Tetragonal PbAg2Se2 from first principles

This crystal was built from SrAg2Se2 (I4/mmm) by replacing Sr by Pb.

Structure relaxed by HSE06 in the program VASP. Relaxed separately: r2SCAN (VASP), the machine-learned potential PET-OMat-S and MS0 (VASP).

Computing times, on virtual CPUs of a shared Intel Xeon server
Method | k-points | One run
HSE06 (VASP) | 4×4×4 | not given
r2SCAN (VASP) | 7×7×7 | not given
MS0 (VASP) | 7×7×7 | not given
MS2 (GPAW) | 7×7×7 | 3.6 min on 8 CPUs
HSE12s (VASP) | 4×4×4 | not given
PET-OMat-S | n/a | under 1 s on 1 CPU
One run is the wall time to compute the 5-atom cell from scratch, at fixed geometry with those k-points, plus any analysis of its bands, orbitals and charges, which differs between methods. Semilocal runs correct the energies, forces and stresses of HSE06 (VASP) for a coarse k-mesh, and a single run's time leaves them out.

A machine-learned potential finds that this structure, once disturbed, distorts and gains at least 18 meV per atom. Spin-orbit coupling is left out of the properties listed below, though the crystal holds Pb. Optical values are for the mean permittivity over polarisations, from direct transitions, broadened by 0.1 eV or more, and lack excitons, local fields and phonons. They have a k-mesh of their own (14×14×14), which can leave them a few per cent off. For HSE06 they come from its own bands, often on a coarser mesh. The onset of absorption is not the band gap. In tests on known crystals, it was typically 23% too low in PBEsol and 8% too low in r2SCAN, but 9% too high with the hybrid HSE06. In tests on known crystals, the index and extinction at 193 nm were typically 0.1 off, and at times 0.6. A method whose gap is too narrow can find absorption in a crystal that is really transparent at that wavelength. MS0 is the first meta-GGA “made simple”. MS0 typically makes a semiconductor's gap 0.6 eV too narrow. The HSE06 k-mesh is coarse, which can put its gap about 0.05 eV off.

Property | HSE06 | r2SCAN | PET-OMat-S | MS0
Band gap (eV) | 0.77 | 0.43 | n/a | 0.30
Formation energy (eV/atom) | −0.254 | −0.260 | −0.194 | −0.136
Volume per atom (Å³) | 23.28 | 23.25 | 23.72 | 22.82
Onset of strong absorption (10 per μm), in eV | 1.48 | 1.19 | n/a | 1.01
Reflectance at 589 nm (%) | 40.0 | 42.6 | n/a | 43.1
Refractive index at 589 nm | 4.02 | 3.77 | n/a | 3.69
Extinction coefficient at 193 nm | 1.52 | 1.57 | n/a | 1.73
Bulk modulus (GPa) | n/a | n/a | 53 | n/a

In HSE06 the gap is direct; the valence edge is mainly Se p and Ag d; the conduction edge is mainly Pb p and Se s. LDA in the program GPAW disagrees on the band gap, giving 0.00 eV. All-electron PBEsol in the program Elk disagrees on the band gap, giving 0.02 eV.

At 0 K, PBEsol in the program VASP finds it unstable, with imaginary vibration at the zone centre (down to 36i cm⁻¹).

{"space_group": "I4/mmm (No. 139)", "abc_angstrom": [4.025, 4.025, 14.373], "angles": [90, 90, 90], "sites": [["Se", "4e", 0, 0, 0.3839], ["Pb", "2a", 0, 0, 0], ["Ag", "4d", 0, 0.5, 0.25]]}

Pb has 8 Se at 3.30 Å.